Relaxed structures: W2V2S7Se

The amount of Cl in W2V2S7Se was varied, by putting it in place of one S atom (site 4 of 7) in cells of 24 and 12 atoms. In each cell the atoms and the lattice relaxed.

Cl substituting for S (site 4 of 7) in W2V2S7Se (Pm), 7.14% Cl, relaxed in PBE+D3(BJ):
24
Lattice="0 -6.3269 0 5.4879 -3.1634 -0.0116 -0.0265 3.1634 11.9405" pbc="T T T"
S 3.637 -6.327 1.426
S 0.963 -4.745 1.45
S 3.637 -3.163 1.426
S 0.963 -1.582 1.451
W 4.602 -7.909 2.946
W 4.6 -4.745 2.948
V 1.83 -6.325 2.952
V 1.83 -3.165 2.952
S 3.643 -6.329 4.473
S 0.969 -4.745 4.456
S 3.643 -3.161 4.473
S 0.973 -1.582 4.452
Se 1.813 -3.166 7.323
Se 1.813 0.003 7.323
Cl 4.506 -4.745 7.449
S 4.497 -1.582 7.499
V 3.632 -3.131 9.013
W 0.872 -1.582 9.03
V 3.632 -0.032 9.013
W 0.843 1.582 9.031
S 4.488 -4.745 10.479
S 1.835 -3.154 10.526
S 4.481 -1.582 10.528
S 1.835 -0.009 10.526

Cl substituting for S (site 4 of 7) in W2V2S7Se (Pm), 14.3% Cl, relaxed in PBE+D3(BJ):
12
Lattice="0 -3.1584 0 -5.4831 0 0.0086 0.0199 0 -11.9887" pbc="T T T"
S -4.494 -1.579 -10.52
S -1.825 0 -10.541
W -0.86 -1.579 -9.022
V -3.631 0 -9.018
S -4.489 -1.579 -7.51
S -1.82 0 -7.494
Se -3.654 0 -4.621
Cl -0.954 -1.579 -4.49
W -4.593 -1.579 -2.905
V -1.849 0 -2.924
S -0.988 -1.579 -1.437
S -3.623 0 -1.399
